Relaxed structures: SrSnSe2

In SrSnSe2, every Sr atom was replaced by Mg or Ca. Each began in the structure of SrSnSe2, and the atoms and the lattice relaxed within its symmetry.

SrSnSe2 (R-3m), relaxed in r2SCAN (VASP):
{"group": "R-3m", "cell": {"a": 4.367, "c": 21.478}, "sites": [["Se", "6c", 0, 0, 0.2481], ["Sn", "3b", 0, 0, 0.5], ["Sr", "3a", 0, 0, 0]]}

MgSnSe2 (R-3m), relaxed in r2SCAN (VASP):
{"group": "R-3m", "cell": {"a": 4.068, "c": 20.222}, "sites": [["Mg", "3a", 0, 0, 0], ["Se", "6c", 0, 0, 0.2596], ["Sn", "3b", 0, 0, 0.5]]}

CaSnSe2 (R-3m), relaxed in r2SCAN (VASP):
{"group": "R-3m", "cell": {"a": 4.239, "c": 21.012}, "sites": [["Ca", "3a", 0, 0, 0], ["Se", "6c", 0, 0, 0.2525], ["Sn", "3b", 0, 0, 0.5]]}

CaSnSe2 (R-3m), held on the lattice of SrSnSe2, relaxed in r2SCAN (VASP):
{"group": "R-3m", "cell": {"a": 4.367, "c": 21.48}, "sites": [["Ca", "3a", 0, 0, 0], ["Se", "6c", 0, 0, 0.2523], ["Sn", "3b", 0, 0, 0.5]]}
